Relaxed structures: CsPbI3

In CsPbI3, a fraction x of the I atoms was replaced by Cl. Every composition used one cell of 20 atoms with 12 of these sites, and the atoms and the lattice relaxed.

CsPbI2Cl (Pmn21), relaxed in PBEsol (GPAW):
{"group": "Pmn2_1", "cell": {"a": 4.576, "b": 9.974, "c": 17.562}, "sites": [["Cl", "2a", 0, 0.0748, 0.4765], ["Cl", "2a", 0, 0.4348, 0.3035], ["Cs", "2a", 0, 0.3826, 0.6918], ["Cs", "2a", 0, 0.8338, 0.8266], ["I", "2a", 0, 0.2277, 0.8863], ["I", "2a", 0, 0.6171, 0.0136], ["I", "2a", 0, 0.7392, 0.6052], ["I", "2a", 0, 0.9258, 0.2071], ["Pb", "2a", 0, 0.0513, 0.0471], ["Pb", "2a", 0, 0.5681, 0.4422]]}

Cs4Pb4I7Cl5 (Pm), relaxed in PBEsol (GPAW):
{"group": "Pm", "cell": {"a": 10.503, "b": 4.588, "c": 16.697, "beta": 90.36}, "sites": [["Cl", "1a", 0.0124, 0, 0.5996], ["Cl", "1a", 0.222, 0, 0.2106], ["Cl", "1a", 0.3271, 0, 0.503], ["Cl", "1a", 0.4767, 0, 0.9035], ["Cl", "1a", 0.7485, 0, 0.2913], ["Cs", "1a", 0.05, 0, 0.8176], ["Cs", "1a", 0.5499, 0, 0.6656], ["Cs", "1b", 0.3963, 0.5, 0.3297], ["Cs", "1b", 0.9244, 0.5, 0.177], ["I", "1a", 0.8296, 0, 0.9993], ["I", "1b", 0.0435, 0.5, 0.3845], ["I", "1b", 0.1582, 0.5, 0.9959], ["I", "1b", 0.2934, 0.5, 0.7314], ["I", "1b", 0.5385, 0.5, 0.1231], ["I", "1b", 0.6536, 0.5, 0.4949], ["I", "1b", 0.7751, 0.5, 0.7712], ["Pb", "1a", 0.3391, 0, 0.0648], ["Pb", "1a", 0.8461, 0, 0.4389], ["Pb", "1b", 0.1751, 0.5, 0.5623], ["Pb", "1b", 0.6404, 0.5, 0.9357]]}

Cs4Pb4I3Cl9 (Pm), relaxed in PBEsol (GPAW):
{"group": "Pm", "cell": {"a": 9.4, "b": 4.485, "c": 16.933, "beta": 91.61}, "sites": [["Cl", "1a", 0.1788, 0, 0.9681], ["Cl", "1a", 0.2973, 0, 0.2971], ["Cl", "1a", 0.5463, 0, 0.892], ["Cl", "1a", 0.6478, 0, 0.4954], ["Cl", "1a", 0.7829, 0, 0.2134], ["Cl", "1b", 0.2108, 0.5, 0.7795], ["Cl", "1b", 0.3385, 0.5, 0.4995], ["Cl", "1b", 0.7044, 0.5, 0.7019], ["Cl", "1b", 0.9759, 0.5, 0.4003], ["Cs", "1a", 0.4287, 0, 0.6767], ["Cs", "1a", 0.912, 0, 0.8219], ["Cs", "1b", 0.0638, 0.5, 0.2027], ["Cs", "1b", 0.5852, 0.5, 0.3314], ["I", "1a", 0.0332, 0, 0.6152], ["I", "1b", 0.4363, 0.5, 0.1171], ["I", "1b", 0.8685, 0.5, 0.0053], ["Pb", "1a", 0.175, 0, 0.4414], ["Pb", "1a", 0.6584, 0, 0.0635], ["Pb", "1b", 0.343, 0.5, 0.9237], ["Pb", "1b", 0.8133, 0.5, 0.5539]]}

CsPbCl3 (Pnma), relaxed in r2SCAN (VASP):
{"group": "Pnma", "cell": {"a": 9.314, "b": 4.456, "c": 16.237}, "sites": [["Cl", "4c", 0.0247, 0.75, 0.3871], ["Cl", "4c", 0.1658, 0.75, 0.0002], ["Cl", "4c", 0.1962, 0.25, 0.2089], ["Cs", "4c", 0.0924, 0.25, 0.8284], ["Pb", "4c", 0.165, 0.75, 0.5624]]}
